Relaxed structures: Zn2SiO4

In Zn2SiO4, every Zn atom was replaced by Mg or Cd. Each began in the structure of Zn2SiO4, and the atoms and the lattice relaxed within its symmetry.

Mg2SiO4 (I-42d), relaxed in PBE (VASP):
{"group": "I-42d", "cell": {"a": 7.026, "c": 6.564}, "sites": [["Mg", "8d", 0.1717, 0.25, 0.125], ["O", "16e", 0.0027, 0.1964, 0.361], ["Si", "4b", 0, 0, 0.5]]}

Cd2SiO4 (I-42d), relaxed in PBE (VASP):
{"group": "I-42d", "cell": {"a": 7.662, "c": 6.852}, "sites": [["Cd", "8d", 0.1928, 0.25, 0.125], ["O", "16e", 0.0124, 0.1819, 0.3694], ["Si", "4b", 0, 0, 0.5]]}

Cd2SiO4 (I-42d), held on the lattice of Zn2SiO4, relaxed in PBE (VASP):
{"group": "I-42d", "cell": {"a": 7.123, "c": 6.518}, "sites": [["Cd", "8d", 0.1983, 0.25, 0.125], ["O", "16e", 0.0332, 0.1994, 0.3845], ["Si", "4b", 0, 0, 0.5]]}
